Relaxed structures: TaNbMo2P4

In TaNbMo2P4, every Nb atom was replaced by Ti, Zr or Hf. Each began in the structure of TaNbMo2P4, and the atoms and the lattice relaxed within its symmetry.

TaNbMo2P4 (Pmm2), relaxed in r2SCAN (our DFT code):
{"group": "Pmm2", "cell": {"a": 3.281, "b": 6.49, "c": 5.687}, "sites": [["Mo", "1a", 0, 0, 0.0017], ["Mo", "1d", 0.5, 0.5, 0.5006], ["Nb", "1c", 0.5, 0, 0.498], ["P", "2g", 0, 0.2533, 0.3334], ["P", "2h", 0.5, 0.2473, 0.8336], ["Ta", "1b", 0, 0.5, 0.999]]}

TaNbMo2P4 (Pmm2), relaxed in PBEsol (our DFT code):
{"group": "Pmm2", "cell": {"a": 3.248, "b": 6.481, "c": 5.627}, "sites": [["Mo", "1a", 0, 0, 0.0019], ["Mo", "1d", 0.5, 0.5, 0.5008], ["Nb", "1c", 0.5, 0, 0.4977], ["P", "2g", 0, 0.2531, 0.3337], ["P", "2h", 0.5, 0.2468, 0.8333], ["Ta", "1b", 0, 0.5, 0.9988]]}

TaNbMo2P4 (Pmm2), relaxed in LDA (VASP):
{"group": "Pmm2", "cell": {"a": 3.236, "b": 6.459, "c": 5.607}, "sites": [["Mo", "1a", 0, 0, 0.002], ["Mo", "1d", 0.5, 0.5, 0.5009], ["Nb", "1c", 0.5, 0, 0.4978], ["P", "2g", 0, 0.253, 0.3337], ["P", "2h", 0.5, 0.2468, 0.8332], ["Ta", "1b", 0, 0.5, 0.9988]]}

TaNbMo2P4 (Pmm2), relaxed in mBEEF (VASP):
{"group": "Pmm2", "cell": {"a": 3.256, "b": 6.448, "c": 5.644}, "sites": [["Mo", "1a", 0, 0, 0.0016], ["Mo", "1d", 0.5, 0.5, 0.5006], ["Nb", "1c", 0.5, 0, 0.4981], ["P", "2g", 0, 0.2535, 0.3332], ["P", "2h", 0.5, 0.2477, 0.8338], ["Ta", "1b", 0, 0.5, 0.999]]}

TaNbMo2P4 (Pmm2), relaxed in r2SCAN+SOC (our DFT code):
{"group": "Pmm2", "cell": {"a": 3.281, "b": 6.489, "c": 5.687}, "sites": [["Mo", "1a", 0, 0, 0.0018], ["Mo", "1d", 0.5, 0.5, 0.5006], ["Nb", "1c", 0.5, 0, 0.498], ["P", "2g", 0, 0.2533, 0.3334], ["P", "2h", 0.5, 0.2473, 0.8336], ["Ta", "1b", 0, 0.5, 0.9991]]}

TaNbMo2P4 (Pmm2), relaxed in HSE06 (our DFT code):
{"group": "Pmm2", "cell": {"a": 3.25, "b": 6.482, "c": 5.635}, "sites": [["Mo", "1a", 0, 0, 0.0024], ["Mo", "1d", 0.5, 0.5, 0.5011], ["Nb", "1c", 0.5, 0, 0.4974], ["P", "2g", 0, 0.2532, 0.3339], ["P", "2h", 0.5, 0.2463, 0.8331], ["Ta", "1b", 0, 0.5, 0.9986]]}

TaTiMo2P4 (Pmm2), relaxed in PBEsol (our DFT code):
{"group": "Pmm2", "cell": {"a": 3.223, "b": 6.463, "c": 5.599}, "sites": [["Mo", "1a", 0, 0, 0.9988], ["Mo", "1d", 0.5, 0.5, 0.4971], ["P", "2g", 0, 0.2489, 0.3371], ["P", "2h", 0.5, 0.246, 0.8296], ["Ta", "1b", 0, 0.5, 0.0034], ["Ti", "1c", 0.5, 0, 0.5008]]}

TaTiMo2P4 (Pmm2), relaxed in LDA (VASP):
{"group": "Pmm2", "cell": {"a": 3.211, "b": 6.437, "c": 5.577}, "sites": [["Mo", "1a", 0, 0, 0.9988], ["Mo", "1d", 0.5, 0.5, 0.4971], ["P", "2g", 0, 0.2484, 0.3374], ["P", "2h", 0.5, 0.2459, 0.8292], ["Ta", "1b", 0, 0.5, 0.0035], ["Ti", "1c", 0.5, 0, 0.5008]]}

TaTiMo2P4 (Pmm2), relaxed in mBEEF (VASP):
{"group": "Pmm2", "cell": {"a": 3.238, "b": 6.432, "c": 5.627}, "sites": [["Mo", "1a", 0, 0, 0.9984], ["Mo", "1d", 0.5, 0.5, 0.4971], ["P", "2g", 0, 0.2505, 0.336], ["P", "2h", 0.5, 0.2472, 0.8309], ["Ta", "1b", 0, 0.5, 0.0034], ["Ti", "1c", 0.5, 0, 0.5007]]}

TaTiMo2P4 (Pmm2), relaxed in r2SCAN+SOC (our DFT code):
{"group": "Pmm2", "cell": {"a": 3.261, "b": 6.464, "c": 5.669}, "sites": [["Mo", "1a", 0, 0, 0.9982], ["Mo", "1d", 0.5, 0.5, 0.4967], ["P", "2g", 0, 0.2497, 0.3364], ["P", "2h", 0.5, 0.2466, 0.8304], ["Ta", "1b", 0, 0.5, 0.0037], ["Ti", "1c", 0.5, 0, 0.5013]]}

TaTiMo2P4 (Pmm2), relaxed in HSE06 (our DFT code):
{"group": "Pmm2", "cell": {"a": 3.235, "b": 6.453, "c": 5.614}, "sites": [["Mo", "1a", 0, 0, 0.9981], ["Mo", "1d", 0.5, 0.5, 0.4965], ["P", "2g", 0, 0.2494, 0.3373], ["P", "2h", 0.5, 0.2455, 0.8299], ["Ta", "1b", 0, 0.5, 0.0035], ["Ti", "1c", 0.5, 0, 0.5008]]}

TaZrMo2P4 (Pmm2), relaxed in PBEsol (our DFT code):
{"group": "Pmm2", "cell": {"a": 3.282, "b": 6.569, "c": 5.696}, "sites": [["Mo", "1a", 0, 0, 0.9992], ["Mo", "1d", 0.5, 0.5, 0.4998], ["P", "2g", 0, 0.2614, 0.33], ["P", "2h", 0.5, 0.2503, 0.8379], ["Ta", "1b", 0, 0.5, 0.9992], ["Zr", "1c", 0.5, 0, 0.4994]]}

TaZrMo2P4 (Pmm2), relaxed in LDA (VASP):
{"group": "Pmm2", "cell": {"a": 3.27, "b": 6.545, "c": 5.675}, "sites": [["Mo", "1a", 0, 0, 0.9992], ["Mo", "1d", 0.5, 0.5, 0.4999], ["P", "2g", 0, 0.2614, 0.33], ["P", "2h", 0.5, 0.2502, 0.8379], ["Ta", "1b", 0, 0.5, 0.9991], ["Zr", "1c", 0.5, 0, 0.4994]]}

TaZrMo2P4 (Pmm2), relaxed in mBEEF (VASP):
{"group": "Pmm2", "cell": {"a": 3.299, "b": 6.531, "c": 5.732}, "sites": [["Mo", "1a", 0, 0, 0.9986], ["Mo", "1d", 0.5, 0.5, 0.4996], ["P", "2g", 0, 0.2629, 0.3291], ["P", "2h", 0.5, 0.2516, 0.8387], ["Ta", "1b", 0, 0.5, 0.9996], ["Zr", "1c", 0.5, 0, 0.5]]}

TaZrMo2P4 (Pmm2), relaxed in r2SCAN+SOC (our DFT code):
{"group": "Pmm2", "cell": {"a": 3.323, "b": 6.574, "c": 5.767}, "sites": [["Mo", "1a", 0, 0, 0.9981], ["Mo", "1d", 0.5, 0.5, 0.4992], ["P", "2g", 0, 0.2622, 0.3296], ["P", "2h", 0.5, 0.2513, 0.8385], ["Ta", "1b", 0, 0.5, 0.9999], ["Zr", "1c", 0.5, 0, 0.5]]}

TaZrMo2P4 (Pmm2), relaxed in HSE06 (our DFT code):
{"group": "Pmm2", "cell": {"a": 3.295, "b": 6.565, "c": 5.713}, "sites": [["Mo", "1a", 0, 0, 0.9978], ["Mo", "1d", 0.5, 0.5, 0.4987], ["P", "2g", 0, 0.2621, 0.3303], ["P", "2h", 0.5, 0.2503, 0.8384], ["Ta", "1b", 0, 0.5, 0.0001], ["Zr", "1c", 0.5, 0, 0.4995]]}

TaHfMo2P4 (Pmm2), relaxed in PBEsol (our DFT code):
{"group": "Pmm2", "cell": {"a": 3.273, "b": 6.553, "c": 5.678}, "sites": [["Hf", "1c", 0.5, 0, 0.5], ["Mo", "1a", 0, 0, 0.9983], ["Mo", "1d", 0.5, 0.5, 0.4995], ["P", "2g", 0, 0.2592, 0.3309], ["P", "2h", 0.5, 0.2504, 0.8368], ["Ta", "1b", 0, 0.5, 0.0001]]}

TaHfMo2P4 (Pmm2), relaxed in LDA (VASP):
{"group": "Pmm2", "cell": {"a": 3.261, "b": 6.528, "c": 5.655}, "sites": [["Hf", "1c", 0.5, 0, 0.5], ["Mo", "1a", 0, 0, 0.9983], ["Mo", "1d", 0.5, 0.5, 0.4995], ["P", "2g", 0, 0.2589, 0.331], ["P", "2h", 0.5, 0.2502, 0.8367], ["Ta", "1b", 0, 0.5, 0.0001]]}

TaHfMo2P4 (Pmm2), relaxed in mBEEF (VASP):
{"group": "Pmm2", "cell": {"a": 3.286, "b": 6.506, "c": 5.706}, "sites": [["Hf", "1c", 0.5, 0, 0.5008], ["Mo", "1a", 0, 0, 0.9976], ["Mo", "1d", 0.5, 0.5, 0.499], ["P", "2g", 0, 0.2594, 0.3306], ["P", "2h", 0.5, 0.2513, 0.8369], ["Ta", "1b", 0, 0.5, 0.0008]]}

TaHfMo2P4 (Pmm2), relaxed in r2SCAN+SOC (our DFT code):
{"group": "Pmm2", "cell": {"a": 3.312, "b": 6.554, "c": 5.744}, "sites": [["Hf", "1c", 0.5, 0, 0.5006], ["Mo", "1a", 0, 0, 0.9972], ["Mo", "1d", 0.5, 0.5, 0.4988], ["P", "2g", 0, 0.2594, 0.3307], ["P", "2h", 0.5, 0.2512, 0.8372], ["Ta", "1b", 0, 0.5, 0.0008]]}

TaHfMo2P4 (Pmm2), relaxed in HSE06 (our DFT code):
{"group": "Pmm2", "cell": {"a": 3.289, "b": 6.554, "c": 5.698}, "sites": [["Hf", "1c", 0.5, 0, 0.4999], ["Mo", "1a", 0, 0, 0.9969], ["Mo", "1d", 0.5, 0.5, 0.4986], ["P", "2g", 0, 0.2604, 0.3309], ["P", "2h", 0.5, 0.2506, 0.8377], ["Ta", "1b", 0, 0.5, 0.0008]]}

TaZrMo2P4 (Pmm2), held on the lattice of TaNbMo2P4, relaxed in r2SCAN (our DFT code):
{"group": "Pmm2", "cell": {"a": 3.281, "b": 6.49, "c": 5.687}, "sites": [["Mo", "1a", 0, 0, 0.9988], ["Mo", "1d", 0.5, 0.5, 0.5], ["P", "2g", 0, 0.2618, 0.3298], ["P", "2h", 0.5, 0.2505, 0.8383], ["Ta", "1b", 0, 0.5, 0.999], ["Zr", "1c", 0.5, 0, 0.4994]]}

TaZrMo2P4 (Pmm2), held on the lattice of TaNbMo2P4, relaxed in PBEsol (our DFT code):
{"group": "Pmm2", "cell": {"a": 3.248, "b": 6.481, "c": 5.627}, "sites": [["Mo", "1a", 0, 0, 0.9996], ["Mo", "1d", 0.5, 0.5, 0.5004], ["P", "2g", 0, 0.261, 0.3302], ["P", "2h", 0.5, 0.2497, 0.8377], ["Ta", "1b", 0, 0.5, 0.9986], ["Zr", "1c", 0.5, 0, 0.4989]]}

TaZrMo2P4 (Pmm2), held on the lattice of TaNbMo2P4, relaxed in LDA (VASP):
{"group": "Pmm2", "cell": {"a": 3.236, "b": 6.459, "c": 5.607}, "sites": [["Mo", "1a", 0, 0, 0.9997], ["Mo", "1d", 0.5, 0.5, 0.5005], ["P", "2g", 0, 0.2609, 0.3302], ["P", "2h", 0.5, 0.2497, 0.8377], ["Ta", "1b", 0, 0.5, 0.9985], ["Zr", "1c", 0.5, 0, 0.4989]]}

TaZrMo2P4 (Pmm2), held on the lattice of TaNbMo2P4, relaxed in mBEEF (VASP):
{"group": "Pmm2", "cell": {"a": 3.256, "b": 6.448, "c": 5.644}, "sites": [["Mo", "1a", 0, 0, 0.9992], ["Mo", "1d", 0.5, 0.5, 0.5003], ["P", "2g", 0, 0.2624, 0.3293], ["P", "2h", 0.5, 0.2507, 0.8386], ["Ta", "1b", 0, 0.5, 0.9987], ["Zr", "1c", 0.5, 0, 0.4994]]}

TaZrMo2P4 (Pmm2), held on the lattice of TaNbMo2P4, relaxed in r2SCAN+SOC (our DFT code):
{"group": "Pmm2", "cell": {"a": 3.281, "b": 6.489, "c": 5.687}, "sites": [["Mo", "1a", 0, 0, 0.9988], ["Mo", "1d", 0.5, 0.5, 0.4999], ["P", "2g", 0, 0.2617, 0.3297], ["P", "2h", 0.5, 0.2505, 0.8383], ["Ta", "1b", 0, 0.5, 0.9991], ["Zr", "1c", 0.5, 0, 0.4995]]}

TaZrMo2P4 (Pmm2), held on the lattice of TaNbMo2P4, relaxed in HSE06 (our DFT code):
{"group": "Pmm2", "cell": {"a": 3.25, "b": 6.482, "c": 5.635}, "sites": [["Mo", "1a", 0, 0, 0.9986], ["Mo", "1d", 0.5, 0.5, 0.4993], ["P", "2g", 0, 0.2615, 0.3303], ["P", "2h", 0.5, 0.2497, 0.8381], ["Ta", "1b", 0, 0.5, 0.9995], ["Zr", "1c", 0.5, 0, 0.4991]]}
